Monoclinic KLiH2O2 from first principles

The starting structure is that of LiOH (Aem2), with half of the Li replaced by K in one ordered arrangement.

Structure relaxed by PBE+D3(BJ) in our DFT code. Also run on that structure: G0W0@PBE (ABINIT) and r2SCAN+D3(BJ) (GPAW).

Computing times, on virtual CPUs of a shared Intel Xeon (Granite Rapids) server
Method | k-points | One run
PBE+D3(BJ) (our DFT code) | 5×5×5 | 15 s on 1 CPU
r2SCAN+D3(BJ) (GPAW) | 5×5×5 | not given
HSE06 (VASP) | 3×3×3 | not given
G0W0@PBE (ABINIT) | 3×3×2 | not given
One run is the wall time to compute the 6-atom cell from scratch, at fixed geometry with those k-points, plus any analysis of its bands, orbitals and charges, which differs between methods.

An atom moved by 0.8 Å as the cell relaxed, so its bonds may not be those that it was built with. The cell's proportions changed by 90% as it relaxed. It slid into another structure than the one on which the other cells were built, so they differ from it in more than one way. A machine-learned potential finds that this structure, once disturbed, distorts and gains at least 112 meV per atom. The G0W0@PBE gap is rough, as its k-mesh is coarse.

Property | Method and value
Band gap (eV) | PBE+D3(BJ) gives 3.40, G0W0@PBE gives 5.70, r2SCAN+D3(BJ) gives 3.93
Formation energy (eV/atom) | PBE+D3(BJ) gives −1.374
Volume per atom (Å³) | PBE+D3(BJ) gives 12.64
Harmonic-mean electron mass (m_e) | PBE+D3(BJ) gives 0.547

In PBE+D3(BJ) the gap is indirect; the valence edge is mainly O p. PBEsol+D3(BJ) in the program VASP disagrees on the volume per atom, giving 11.35 Å³. The machine-learned potential MACE-MPA-0+D3(BJ) has no result, as it relaxes the crystal to another structure.

At 0 K, PBE+D3(BJ) finds it unstable, with imaginary vibration at the zone centre (down to 169i cm⁻¹).

The crystal is monoclinic (C2). Its primitive cell in fractional coordinates:
a, b, c = 4.882, 4.882, 3.248 Å; α, β, γ = 81.91°, 81.91°, 89.44°
H 0.0234 0.4322 0.9254
H 0.5678 0.9766 0.0746
Li 0.9697 0.0303 0.5
O 0.0865 0.3539 0.1863
O 0.6461 0.9135 0.8137
K 0.5287 0.4713 0.5